Relaxed structures: Sb2Ga2Se3Te3

Shear strain was applied to Sb2Ga2Se3Te3 between [010] and [100]. The strain is the decrease of the right angle between them, in hundredths of a radian. Indices refer to the conventional cell of the ordered crystal (P2/m). Only the atoms relaxed in the strained cells.

Sb2Ga2Se3Te3 (P2/m), +1.8% shear strain between [010] and [100], relaxed in r2SCAN+D3(BJ) (VASP):
{"group": "P-1", "cell": {"a": 4.05, "b": 6.915, "c": 9.74, "alpha": 88.16, "beta": 89.97, "gamma": 88.97}, "sites": [["Ga", "2i", 0.4997, 0.162, 0.1903], ["Sb", "2i", 0.003, 0.3218, 0.8065], ["Se", "1a", 0, 0, 0], ["Se", "2i", 0.495, 0.8512, 0.3361], ["Te", "1e", 0.5, 0.5, 0], ["Te", "2i", 0.0041, 0.6957, 0.6524]]}

Sb2Ga2Se3Te3 (P2/m), +1.8% shear strain between [010] and [100], relaxed in rev-vdW-DF2 (VASP):
{"group": "P-1", "cell": {"a": 4.083, "b": 6.954, "c": 9.699, "alpha": 88.23, "beta": 89.97, "gamma": 88.97}, "sites": [["Ga", "2i", 0.4986, 0.1586, 0.1908], ["Sb", "2i", 0.0031, 0.324, 0.8022], ["Se", "1a", 0, 0, 0], ["Se", "2i", 0.4945, 0.8483, 0.3443], ["Te", "1e", 0.5, 0.5, 0], ["Te", "2i", 0.005, 0.6984, 0.6466]]}

Sb2Ga2Se3Te3 (P2/m), +3.6% shear strain between [010] and [100], relaxed in r2SCAN+D3(BJ) (VASP):
{"group": "P-1", "cell": {"a": 4.05, "b": 6.916, "c": 9.74, "alpha": 88.16, "beta": 89.94, "gamma": 87.94}, "sites": [["Ga", "2i", 0.4995, 0.1624, 0.1904], ["Sb", "2i", 0.0058, 0.3215, 0.8064], ["Se", "1a", 0, 0, 0], ["Se", "2i", 0.4901, 0.8516, 0.3362], ["Te", "1e", 0.5, 0.5, 0], ["Te", "2i", 0.0082, 0.6952, 0.6522]]}

Sb2Ga2Se3Te3 (P2/m), +3.6% shear strain between [010] and [100], relaxed in rev-vdW-DF2 (VASP):
{"group": "P-1", "cell": {"a": 4.083, "b": 6.955, "c": 9.699, "alpha": 88.23, "beta": 89.94, "gamma": 87.94}, "sites": [["Ga", "2i", 0.497, 0.1589, 0.1909], ["Sb", "2i", 0.0063, 0.3239, 0.8021], ["Se", "1a", 0, 0, 0], ["Se", "2i", 0.4889, 0.8485, 0.3443], ["Te", "1e", 0.5, 0.5, 0], ["Te", "2i", 0.0101, 0.698, 0.6465]]}

Sb2Ga2Se3Te3 (P2/m), +5.4% shear strain between [010] and [100], relaxed in r2SCAN+D3(BJ) (VASP):
{"group": "P-1", "cell": {"a": 4.051, "b": 6.917, "c": 9.74, "alpha": 88.15, "beta": 89.91, "gamma": 86.91}, "sites": [["Ga", "2i", 0.496, 0.8374, 0.8093], ["Sb", "2i", 0.0077, 0.3213, 0.8064], ["Se", "1a", 0, 0, 0], ["Se", "2i", 0.4862, 0.8519, 0.3362], ["Te", "1e", 0.5, 0.5, 0], ["Te", "2i", 0.0085, 0.6948, 0.6522]]}

Sb2Ga2Se3Te3 (P2/m), +5.4% shear strain between [010] and [100], relaxed in rev-vdW-DF2 (VASP):
{"group": "P-1", "cell": {"a": 4.084, "b": 6.957, "c": 9.699, "alpha": 88.23, "beta": 89.91, "gamma": 86.91}, "sites": [["Ga", "2i", 0.4951, 0.159, 0.1911], ["Sb", "2i", 0.0095, 0.3238, 0.802], ["Se", "1a", 0, 0, 0], ["Se", "2i", 0.4833, 0.8487, 0.3444], ["Te", "1e", 0.5, 0.5, 0], ["Te", "2i", 0.0153, 0.6975, 0.6464]]}
